Relaxed structures: In2AlP2Sb

Biaxial strain was applied to In2AlP2Sb in the (100) plane. Positive strain is tensile. Indices refer to the conventional cell of the ordered crystal (Imm2). On the tetragonal axes of the simpler crystal in which Al and In aren't told apart, (100) is of the type {100}. The atoms and the rest of the lattice relaxed, so that the only stress is the imposed one.

In2AlP2Sb (Imm2), -0.75% biaxial strain in the (100) plane, relaxed in PBEsol:
{"group": "Imm2", "cell": {"a": 4.202, "b": 4.213, "c": 17.736}, "sites": [["Al", "2a", 0, 0, 0.679], ["In", "2a", 0, 0, 0.3297], ["In", "2a", 0, 0, 0.9919], ["P", "2b", 0, 0.5, 0.4107], ["P", "2b", 0, 0.5, 0.7474], ["Sb", "2b", 0, 0.5, 0.0914]]}

In2AlP2Sb (Imm2), +0.75% biaxial strain in the (100) plane, relaxed in PBEsol:
{"group": "Imm2", "cell": {"a": 4.17, "b": 4.265, "c": 18.004}, "sites": [["Al", "2a", 0, 0, 0.3219], ["In", "2a", 0, 0, 0.0087], ["In", "2a", 0, 0, 0.6709], ["P", "2b", 0, 0.5, 0.0885], ["P", "2b", 0, 0.5, 0.7519], ["Sb", "2b", 0, 0.5, 0.408]]}

In2AlP2Sb (Imm2), +1.5% biaxial strain in the (100) plane, relaxed in PBEsol:
{"group": "Imm2", "cell": {"a": 4.15, "b": 4.297, "c": 18.138}, "sites": [["Al", "2b", 0, 0.5, 0.3223], ["In", "2b", 0, 0.5, 0.009], ["In", "2b", 0, 0.5, 0.6711], ["P", "2a", 0, 0, 0.0882], ["P", "2a", 0, 0, 0.7516], ["Sb", "2a", 0, 0, 0.4078]]}

In2AlP2Sb (Imm2), +1.5% biaxial strain in the (100) plane, other dimensions held, relaxed in PBEsol:
{"group": "Imm2", "cell": {"a": 4.191, "b": 4.297, "c": 18.138}, "sites": [["Al", "2a", 0, 0, 0.3221], ["In", "2a", 0, 0, 0.0087], ["In", "2a", 0, 0, 0.6709], ["P", "2b", 0, 0.5, 0.0885], ["P", "2b", 0, 0.5, 0.7518], ["Sb", "2b", 0, 0.5, 0.4081]]}
